Computed properties of Fe2PtCo6 (C2/m)

This crystal was modelled from Fe2PtNi6 (C2/m) by replacing Ni by Co.

Method
Structure relaxed by PBEsol in the program VASP. Relaxed separately: the machine-learned potential MACE-MPA-0 and r2SCAN (VASP).

Computing times, on virtual CPUs of a shared Intel Xeon server
Method | k-points | One run
PBEsol (VASP) | 10×10×5 | not given
r2SCAN (VASP) | 10×10×5 | not given
MACE-MPA-0 | n/a | under 1 s on 1 CPU
PBEsol+DMFT (w2dynamics) | 10×10×10 | 22 min on 16 CPUs
One run is the wall time to compute the 9-atom cell from scratch, at fixed geometry with those k-points, plus any analysis of its bands, orbitals and charges, which differs between methods. DMFT's k-points and times are for primitive cells, which can have fewer atoms, and one run covers its bands and all the iterations of its loop.

The density of states is a broadened average over interpolated bands, and can be 20% or more from the value at the Fermi level itself. The spins were started parallel, and another order may lie lower.

Structure
{"space_group": "C2/m (No. 12)", "abc_angstrom": [7.954, 3.541, 7.544], "angles": [90, 108.74, 90], "sites": [["Fe", "4i", 0.6751, 0, 0.2335], ["Co", "4i", 0.0039, 0, 0.3429], ["Co", "4i", 0.3349, 0, 0.1204], ["Co", "4i", 0.3381, 0, 0.4469], ["Pt", "2a", 0, 0, 0]]}

Properties
Formation energy (eV/atom): PBEsol gives −0.007, MACE-MPA-0 gives −0.015
Spin moment per atom (μB): PBEsol gives 1.70, r2SCAN gives 1.90
Volume per atom (Å³): PBEsol gives 11.18, MACE-MPA-0 gives 11.84, r2SCAN gives 11.64
Bulk modulus (GPa): MACE-MPA-0 gives 185
Density of states within 0.4 eV of E_F (states/eV per atom): PBEsol gives 1.13, r2SCAN gives 0.78

It has no band gap in PBEsol, and the states at the Fermi level are mainly Co d. Dynamical mean-field theory (PBEsol+DMFT in w2dynamics; U = 7.3 eV and J = 0.88 eV on Co d; U = 6.6 eV and J = 0.82 eV on Fe d) describes the paramagnet at 600 K. Such results depend on U and J. The paramagnet is a bad metal, in which d electrons of Fe scatter too strongly to form quasiparticles, so it has no mass enhancement. It has unscreened d moments of up to 1.9 μB.

Stability
At 0 K, MACE-MPA-0 finds no imaginary vibration in a supercell of 36 atoms.